Relaxed structures: YSc2InN4

In YSc2InN4, a fraction x of the Sc atoms was replaced by Al. Every composition used one cell of 8 atoms with 2 of these sites, and the atoms and the lattice relaxed.

YSc2InN4 (C2/m), relaxed in LDA (CP2K):
{"group": "C2/m", "cell": {"a": 10.764, "b": 3.252, "c": 5.568, "beta": 99.48}, "sites": [["In", "2d", 0, 0.5, 0.5], ["N", "4i", 0.1337, 0.5, 0.8812], ["N", "4i", 0.134, 0, 0.3794], ["Sc", "4i", 0.2496, 0, 0.7474], ["Y", "2a", 0, 0, 0]]}

YScAlInN4 (Cm), relaxed in PBEsol (VASP):
{"group": "Cm", "cell": {"a": 10.669, "b": 3.208, "c": 5.509, "beta": 99.45}, "sites": [["Al", "2a", 0.247, 0, 0.7476], ["In", "2a", 0.0002, 0.5, 0.4982], ["N", "2a", 0.1349, 0, 0.3929], ["N", "2a", 0.1397, 0.5, 0.867], ["N", "2a", 0.3595, 0.5, 0.6288], ["N", "2a", 0.3651, 0, 0.1142], ["Sc", "2a", 0.2525, 0.5, 0.2588], ["Y", "2a", 0.0012, 0, 0.9926]]}

YScAlInN4 (Cm), relaxed in LDA (CP2K):
{"group": "Cm", "cell": {"a": 10.595, "b": 3.185, "c": 5.457, "beta": 99.44}, "sites": [["Al", "2a", 0.2473, 0, 0.7479], ["In", "2a", 0.5, 0, 0.4976], ["N", "2a", 0.1355, 0, 0.3926], ["N", "2a", 0.1397, 0.5, 0.8678], ["N", "2a", 0.3589, 0.5, 0.6292], ["N", "2a", 0.3648, 0, 0.1138], ["Sc", "2a", 0.2525, 0.5, 0.2588], ["Y", "2a", 0.0014, 0, 0.9923]]}

YAl2InN4 (C2/m), relaxed in LDA (CP2K):
{"group": "C2/m", "cell": {"a": 10.394, "b": 3.119, "c": 5.313, "beta": 99.98}, "sites": [["Al", "4i", 0.2471, 0, 0.7456], ["In", "2d", 0, 0.5, 0.5], ["N", "4i", 0.1427, 0, 0.3888], ["N", "4i", 0.1434, 0.5, 0.8782], ["Y", "2a", 0, 0, 0]]}
